Tetragonal CeLaTa2S2 from first principles

CeLaTa2S2 was modelled from CeLaTa2Te2 (P4mm; itself made from LaSbTe by substitution) by replacing Te by S.

PBE: plane-wave DFT (GPAW), gave the structure
SevenNet-l3i5: machine-learned potential, relaxed for itself

Computing times, on virtual CPUs of a shared server
Method | k-points | One run
PBE (GPAW) | 9×9×4 | 9.8 min on 4 CPUs
SevenNet-l3i5 | n/a | under 1 s on 1 CPU
One run is the wall time to compute the 6-atom cell from scratch, at fixed geometry with those k-points, plus any analysis of its bands, orbitals and charges, which differs between methods.

The density of states is a broadened average over interpolated bands, and can be 20% or more from the value at the Fermi level itself. The formation energy's elemental references include the S8 molecule.

The crystal is tetragonal (P4mm). Its primitive cell in POSCAR format:
CeLaTa2S2
1.0
3.8995 0 0
0 3.8995 0
0 0 9.5143
S La Ce Ta
2 1 1 2
Direct
0 0 0.3805
0.5 0.5 0.7625
0.5 0.5 0.2745
0 0 0.679
0 0.5 0.9517
0.5 0 0.9517

Method | Formation energy (eV/atom) | Volume per atom (Å³) | Density of states at E_F (states/eV per atom)
PBE | −0.750 | 24.11 | 1.30
SevenNet-l3i5 | −0.751 | 23.96 | n/a

It has no band gap in PBE, and the states at the Fermi level are mainly Ce f and Ta d.

At 0 K, SevenNet-l3i5 finds it unstable against strain.